Relaxed structures: LaCoO3

The amount of Cl in LaCoO3 was varied, by putting it in place of one O atom (site 1 of 2) in cells of 40 and 20 atoms. In each cell the atoms and the lattice relaxed.

LaCoO3 (Pnma), relaxed in PBEsol:
{"group": "Pnma", "cell": {"a": 5.321, "b": 7.567, "c": 5.384}, "sites": [["Co", "4a", 0, 0, 0], ["La", "4c", 0.0252, 0.75, 0.4963], ["O", "4c", 0.0028, 0.25, 0.0626], ["O", "8d", 0.2205, 0.0332, 0.7209]]}

Cl substituting for O (site 1 of 2) in LaCoO3 (Pnma), 4.17% Cl, spin-polarized, relaxed in PBEsol:
40
Lattice="-5.3886 0 -5.4381 5.3896 0 -5.4392 5.3891 -7.7026 -0.0006" pbc="T T T"
O 1.458 -3.592 -9.615
O -1.227 -0.202 -9.411
O 2.727 -5.683 -8.549
Co 2.674 -7.513 -8.184
La 0.204 -1.926 -8.194
Co 8.085 -7.691 -8.148
La 5.28 -5.79 -8.15
Co 2.696 -3.863 -8.147
O 2.723 -1.926 -7.864
O 6.609 -7.48 -6.936
O 6.603 -4.173 -6.937
O 1.22 -4.074 -6.935
O 9.306 -7.474 -6.68
O 3.916 -7.342 -6.693
O 3.917 -4.08 -6.679
O -0.06 -1.926 -5.779
O 5.338 -1.926 -5.732
La 7.966 -5.805 -5.492
La 2.576 -5.749 -5.491
Co 0 -7.678 -5.44
Co 5.386 -7.688 -5.446
Co -0.003 -3.866 -5.445
Co 5.389 -3.876 -5.441
La 2.789 -1.926 -5.426
O 0.054 -5.77 -5.106
O 5.443 -5.784 -5.106
La -2.533 -1.926 -5.138
O 1.458 -3.61 -4.214
O -3.931 -0.259 -4.176
O 1.458 -0.241 -4.214
O 4.162 -3.65 -3.972
O -1.212 -3.599 -3.936
O -1.212 -0.253 -3.936
O 2.727 -5.871 -3.11
La 5.279 -5.764 -2.711
Co 2.673 -4.041 -2.746
La -0.028 -1.926 -2.671
Cl 2.766 -1.926 -2.392
O 6.602 -7.381 -1.499
O 3.915 -4.212 -1.255

Cl substituting for O (site 1 of 2) in LaCoO3 (Pnma), 4.17% Cl, spin-polarized, relaxed in r2SCAN (doubtful):
40
Lattice="-5.4687 0 -5.5431 5.4747 0 -5.5492 5.4717 -7.791 -0.0031" pbc="T T T"
O 1.498 -3.588 -9.77
O 1.497 -0.308 -9.77
O -1.284 -0.171 -9.554
O 2.778 -5.719 -8.789
Co 2.733 -7.597 -8.342
La 5.364 -5.836 -8.347
Co 2.737 -3.895 -8.311
La 0.237 -1.948 -8.332
Co 2.737 0 -8.311
O 2.748 -1.948 -7.935
O 6.731 -7.551 -7.126
O 6.753 -4.238 -7.114
O 1.259 -4.136 -7.123
O 9.435 -7.544 -6.852
O 3.95 -7.374 -6.903
O 3.963 -4.142 -6.849
O -0.032 -1.948 -5.875
O 5.401 -1.948 -5.815
Co 5.47 -7.782 -5.565
La 8.097 -5.901 -5.628
La 2.625 -5.786 -5.625
Co -0.001 -3.905 -5.562
Co 0.006 -7.762 -5.54
Co 5.478 -3.924 -5.543
La 2.83 -1.948 -5.502
O 5.512 -5.869 -5.246
O 0.041 -5.817 -5.243
La -2.578 -1.948 -5.187
O 1.526 -3.667 -4.24
O 1.526 -0.229 -4.24
O 4.185 -3.724 -4.011
O -1.247 -3.593 -3.967
O -1.247 -0.303 -3.967
O 2.775 -5.968 -3.242
La 5.361 -5.85 -2.801
Co 2.73 -4.09 -2.796
La -0.061 -1.948 -2.671
Cl 2.805 -1.948 -2.383
O 6.75 -7.449 -1.568
O 3.947 -4.313 -1.357

Cl substituting for O (site 1 of 2) in LaCoO3 (Pnma), 8.33% Cl, spin-polarized, relaxed in PBEsol:
20
Lattice="-5.5563 0 -0.0735 -0.0745 0 -5.5837 0 -7.6079 0" pbc="T T T"
O -5.608 -5.706 -5.365
La -2.564 -1.902 -5.227
O -4.052 -3.532 -4.33
O -4.052 -0.272 -4.33
O -1.266 -3.547 -3.996
O -1.266 -0.257 -3.996
O -2.753 -5.706 -3.394
La -5.415 -1.902 -2.857
Co -2.851 -7.442 -2.845
La -0.247 -5.706 -2.81
Co -2.851 -3.97 -2.845
Cl -2.673 -1.902 -2.308
O -4.386 -7.285 -1.703
O -4.386 -4.127 -1.703
O -1.633 -7.236 -1.335
O -1.633 -4.176 -1.335
O -0.052 -1.902 -0.336
La -3.006 -5.706 -0.174
Co -5.548 -7.572 -0.087
Co -5.548 -3.84 -0.087

Cl substituting for O (site 1 of 2) in LaCoO3 (Pnma), 8.33% Cl, spin-polarized, relaxed in r2SCAN (doubtful):
20
Lattice="-5.6027 0 -0.068 -0.0684 0 -5.6781 0 -7.7438 0" pbc="T T T"
O -5.626 -5.808 -5.404
La -2.618 -1.936 -5.286
O -4.081 -3.563 -4.358
O -4.081 -0.308 -4.358
O -1.311 -3.598 -4.055
O -1.311 -0.274 -4.055
O -2.776 -5.808 -3.466
Co -2.858 -7.556 -2.893
La -0.21 -5.808 -2.866
Co -2.858 -4.06 -2.893
La -5.518 -1.936 -2.902
Cl -2.772 -1.936 -2.302
O -4.371 -7.377 -1.722
O -4.371 -4.239 -1.722
O -1.625 -7.325 -1.407
O -1.625 -4.291 -1.407
O -0.083 -1.936 -0.38
La -2.985 -5.808 -0.189
Co -5.582 -7.705 -0.092
Co -5.582 -3.911 -0.092
